Relaxed structures: Mg2NiIn8

One point defect at a time was put into Mg2NiIn8: Mg vacancy; B interstitial; C interstitial. The perfect cell has 33 atoms. Its lattice was held, and the atoms relaxed.

Mg2NiIn8 (P4/mmm), relaxed in r2SCAN:
{"group": "P4/mmm", "cell": {"a": 4.528, "c": 12.235}, "sites": [["In", "2e", 0, 0.5, 0.5], ["In", "2h", 0.5, 0.5, 0.3065], ["In", "4i", 0, 0.5, 0.122], ["Mg", "2g", 0, 0, 0.3096], ["Ni", "1a", 0, 0, 0]]}

Mg2NiIn8 (P4/mmm), relaxed in PBEsol:
{"group": "P4/mmm", "cell": {"a": 4.503, "c": 12.189}, "sites": [["In", "2e", 0, 0.5, 0.5], ["In", "2h", 0.5, 0.5, 0.307], ["In", "4i", 0, 0.5, 0.1219], ["Mg", "2g", 0, 0, 0.3095], ["Ni", "1a", 0, 0, 0]]}

A neutral Mg vacancy in Mg2NiIn8 (P4/mmm), 33-atom cell, relaxed in r2SCAN:
{"group": "Cmm2", "cell": {"a": 6.404, "b": 19.212, "c": 12.235}, "sites": [["In", "2b", 0, 0.5, 0.3058], ["In", "2b", 0, 0.5, 0.6939], ["In", "4c", 0.25, 0.25, 0.123], ["In", "4c", 0.25, 0.25, 0.4988], ["In", "4c", 0.25, 0.25, 0.8796], ["In", "4e", 0, 0.1635, 0.3068], ["In", "4e", 0, 0.1673, 0.6936], ["In", "8f", 0.2451, 0.0814, 0.1253], ["In", "8f", 0.2464, 0.0818, 0.4955], ["In", "8f", 0.2482, 0.4162, 0.88], ["Mg", "2a", 0, 0, 0.6916], ["Mg", "4e", 0, 0.3337, 0.3062], ["Mg", "4e", 0, 0.3346, 0.6857], ["Ni", "2a", 0, 0, 0.9981], ["Ni", "4e", 0, 0.334, 0.0042]]}

A neutral Mg vacancy in Mg2NiIn8 (P4/mmm), 33-atom cell, relaxed in PBEsol:
{"group": "Cmm2", "cell": {"a": 6.369, "b": 19.106, "c": 12.189}, "sites": [["In", "2b", 0, 0.5, 0.3062], ["In", "2b", 0, 0.5, 0.6931], ["In", "4c", 0.25, 0.25, 0.1229], ["In", "4c", 0.25, 0.25, 0.4985], ["In", "4c", 0.25, 0.25, 0.8795], ["In", "4e", 0, 0.1628, 0.307], ["In", "4e", 0, 0.1671, 0.6927], ["In", "8f", 0.2457, 0.0814, 0.1251], ["In", "8f", 0.2467, 0.0818, 0.4955], ["In", "8f", 0.2483, 0.4162, 0.88], ["Mg", "2a", 0, 0, 0.6918], ["Mg", "4e", 0, 0.333, 0.3069], ["Mg", "4e", 0, 0.3344, 0.6864], ["Ni", "2a", 0, 0, 0.9982], ["Ni", "4e", 0, 0.3341, 0.004]]}

A neutral B interstitial in Mg2NiIn8 (P4/mmm), 33-atom cell, relaxed in r2SCAN:
{"group": "Cmm2", "cell": {"a": 6.404, "b": 19.212, "c": 12.235}, "sites": [["B", "2b", 0, 0.5, 0.1476], ["In", "2a", 0, 0, 0.3083], ["In", "2a", 0, 0, 0.6865], ["In", "4c", 0.25, 0.25, 0.1152], ["In", "4c", 0.25, 0.25, 0.5011], ["In", "4c", 0.25, 0.25, 0.871], ["In", "4e", 0, 0.328, 0.3045], ["In", "4e", 0, 0.3336, 0.6894], ["In", "8f", 0.2394, 0.0886, 0.1203], ["In", "8f", 0.2491, 0.0833, 0.871], ["In", "8f", 0.2493, 0.0848, 0.5006], ["Mg", "2b", 0, 0.5, 0.3326], ["Mg", "2b", 0, 0.5, 0.6863], ["Mg", "4e", 0, 0.1656, 0.3156], ["Mg", "4e", 0, 0.1669, 0.6879], ["Ni", "2b", 0, 0.5, 0.9909], ["Ni", "4e", 0, 0.1666, 0.9892]]}

A neutral B interstitial in Mg2NiIn8 (P4/mmm), 33-atom cell, relaxed in PBEsol:
{"group": "Cmm2", "cell": {"a": 6.369, "b": 19.106, "c": 12.189}, "sites": [["B", "2b", 0, 0.5, 0.1456], ["In", "2a", 0, 0, 0.3082], ["In", "2a", 0, 0, 0.6865], ["In", "4c", 0.25, 0.25, 0.1162], ["In", "4c", 0.25, 0.25, 0.5008], ["In", "4c", 0.25, 0.25, 0.872], ["In", "4e", 0, 0.3293, 0.3058], ["In", "4e", 0, 0.3336, 0.6891], ["In", "8f", 0.2399, 0.0884, 0.12], ["In", "8f", 0.2483, 0.0837, 0.8712], ["In", "8f", 0.249, 0.0846, 0.5005], ["Mg", "2b", 0, 0.5, 0.3312], ["Mg", "2b", 0, 0.5, 0.6871], ["Mg", "4e", 0, 0.1663, 0.3144], ["Mg", "4e", 0, 0.1671, 0.6876], ["Ni", "2b", 0, 0.5, 0.9882], ["Ni", "4e", 0, 0.1668, 0.9908]]}

A neutral C interstitial in Mg2NiIn8 (P4/mmm), 33-atom cell, relaxed in r2SCAN:
34
Lattice="4.5283 4.5283 0 -4.5283 9.0566 0 0 0 12.2349" pbc="T T T"
Ni 0 4.528 0.058
Ni 4.517 4.539 0.155
Ni 0.011 9.046 0.155
In -0.008 2.278 1.592
In -2.25 4.52 1.592
In 2.25 4.536 1.592
In 0.008 6.778 1.592
In -2.264 9.056 1.611
In 0 11.321 1.611
In 2.248 2.28 3.814
Mg 4.515 4.542 3.843
In -2.248 6.776 3.814
In 2.264 6.793 3.848
Mg 0.013 9.043 3.843
Mg 0 4.528 3.894
In -2.264 9.057 6.103
In 0 11.321 6.103
In 0.012 2.259 6.173
In -2.27 4.54 6.173
In 2.27 4.517 6.173
In -0.011 6.798 6.173
Mg 0 4.529 8.332
Mg -4.522 9.05 8.37
Mg -0.007 9.063 8.37
In 2.264 6.793 8.504
In -2.334 6.862 8.535
In -2.195 11.251 8.535
C 0.001 4.529 10.458
In 0.022 2.142 10.757
In 2.386 4.505 10.757
In -0.024 6.914 10.757
In 2.142 9.079 10.757
In -2.264 9.057 10.855
In 0.001 11.321 10.855

A neutral C interstitial in Mg2NiIn8 (P4/mmm), 33-atom cell, relaxed in PBEsol:
34
Lattice="4.5033 4.5033 0 -4.5033 9.0066 0 0 0 12.1891" pbc="T T T"
Ni 0 4.503 0.082
Ni 4.496 4.511 0.139
Ni 0.007 8.999 0.139
In -0.007 2.258 1.584
In -2.245 4.497 1.584
In 2.245 4.51 1.584
In 0.006 6.748 1.584
In -2.252 9.006 1.593
In 0 11.258 1.593
In 2.237 2.266 3.805
Mg 4.493 4.513 3.832
In -2.237 6.74 3.805
In 2.252 6.755 3.835
Mg 0.01 8.997 3.832
Mg 0 4.503 3.87
In 0.009 2.245 6.148
In 2.258 4.495 6.148
In -0.009 6.762 6.148
In -2.252 9.006 6.087
In 2.245 9.016 6.148
In 0 11.258 6.087
Mg 0 4.504 8.307
Mg -4.489 8.993 8.359
Mg -0.014 9.021 8.359
In -2.305 6.809 8.489
In 2.252 6.755 8.473
In -2.198 11.205 8.489
C 0 4.504 10.433
In 0.021 2.137 10.721
In 2.367 4.482 10.721
In -0.021 6.87 10.721
In 2.137 9.028 10.721
In -2.252 9.007 10.803
In 0 11.258 10.803
